Na2Li2SSe (R3m)

The starting structure is that of Li2S (Fm-3m), with half of the Li replaced by Na and half of the S replaced by Se in one ordered arrangement.

Method
We optimised the atoms and lattice with plane-wave PBEsol in VASP, keeping the symmetry. We then ran the hybrid HSE06@PBE (GPAW) on the result. For comparison we relaxed it with the machine-learned potential SevenNet-0 and r2SCAN (GPAW).

Computing times, on virtual CPUs of a shared server
Method | k-points | One run
PBEsol (VASP) | 7×7×7 | not given
r2SCAN (GPAW) | 7×7×7 | 4.8 min on 2 CPUs
HSE06@PBE (GPAW) | 4×4×4 | 2.4 min on 2 CPUs
SevenNet-0 | n/a | under 1 s on 1 CPU
One run is the wall time to compute the 6-atom cell from scratch, at fixed geometry with those k-points, plus any analysis of its bands, orbitals and charges, which differs between methods.

The formation energy's elemental references include the S8 molecule.

Structure
The crystal is trigonal, R3m (No. 160, hexagonal axes), with a = 4.450 Å, c = 21.755 Å. Its sites are Li 3a (0, 0, 0.3780), 3a (0, 0, 0.8723); Na 3a (0, 0, 0.1280), 3a (0, 0, 0.6220); S 3a (0, 0, 0.4991); Se 3a (0, 0, 0.0006).

Properties
Property | Method and value
Band gap (eV) | PBEsol gives 2.60, HSE06@PBE gives 3.60, r2SCAN gives 3.26
Formation energy (eV/atom) | PBEsol gives −1.110, SevenNet-0 gives −1.117, r2SCAN gives −1.302
Volume per atom (Å³) | PBEsol gives 20.73, SevenNet-0 gives 21.50, r2SCAN gives 21.06
Bulk modulus (GPa) | PBEsol gives 32, SevenNet-0 gives 28
Harmonic-mean electron mass (m_e) | PBEsol gives 0.286, r2SCAN gives 0.315
Shear modulus (GPa) | PBEsol gives 13, SevenNet-0 gives 9
Highest TO phonon at Γ (cm⁻¹) | PBEsol gives 303, SevenNet-0 gives 275

In PBEsol the gap is direct; the valence edge is mainly Se p; the conduction edge is mainly S s, Na s and Se s.

Stability
At 0 K, PBEsol finds no imaginary vibration at the zone centre.